Relaxed structures: Zr2CoNi

Films of Zr2CoNi with (010) faces were cut to different thicknesses. Each has the bulk's composition, and bare surfaces. Indices refer to the conventional cell of the ordered crystal (P21/m). The in-plane lattice was held at the bulk's, and all atoms relaxed.

The (010) surface of Zr2CoNi (P21/m), 4.0 Å film, relaxed in r2SCAN:
8
Lattice="6.485 0.0062 0 -1.5985 4.9673 0 0 0 15.008" pbc="T T F"
Ni 0.797 1.541 6.538
Zr -0.789 3.797 6.6
Zr 2.435 3.82 6.638
Co 4.088 1.554 6.653
Zr 2.451 1.154 8.37
Zr 5.676 1.177 8.408
Co 0.798 3.42 8.355
Ni 4.09 3.433 8.469

The (010) surface of Zr2CoNi (P21/m), 4.0 Å film, relaxed in PBEsol:
8
Lattice="6.473 0 0 -1.6002 4.8852 0 0 0 15.008" pbc="T T F"
Ni 0.793 1.51 6.544
Zr -0.792 3.74 6.595
Zr 2.431 3.766 6.635
Co 4.079 1.525 6.659
Co 0.794 3.36 8.349
Zr 2.442 1.119 8.373
Zr 5.665 1.146 8.413
Ni 4.079 3.375 8.464

The (010) surface of Zr2CoNi (P21/m), 6.0 Å film, relaxed in r2SCAN:
12
Lattice="6.485 0.0062 0 -1.5985 4.9673 0 0 0 17.0159" pbc="T T F"
Ni 0.816 1.669 6.547
Zr -0.797 3.781 6.511
Co 4.057 1.7 6.623
Zr 2.44 3.803 6.706
Zr 2.451 1.124 8.508
Zr 5.684 1.128 8.508
Co 0.691 3.402 8.508
Ni 4.225 3.372 8.508
Zr 2.44 3.803 10.31
Co 4.057 1.7 10.393
Ni 0.816 1.669 10.469
Zr -0.797 3.781 10.505

The (010) surface of Zr2CoNi (P21/m), 6.0 Å film, relaxed in PBEsol:
12
Lattice="6.473 0 0 -1.6002 4.8852 0 0 0 17.0159" pbc="T T F"
Zr -0.797 3.73 6.523
Ni 0.816 1.636 6.557
Co 4.046 1.653 6.638
Zr 2.432 3.754 6.702
Zr 2.44 1.093 8.508
Zr 5.674 1.091 8.508
Co 0.695 3.343 8.508
Ni 4.203 3.314 8.508
Zr 2.432 3.754 10.314
Co 4.046 1.653 10.378
Ni 0.816 1.636 10.458
Zr -0.797 3.73 10.493
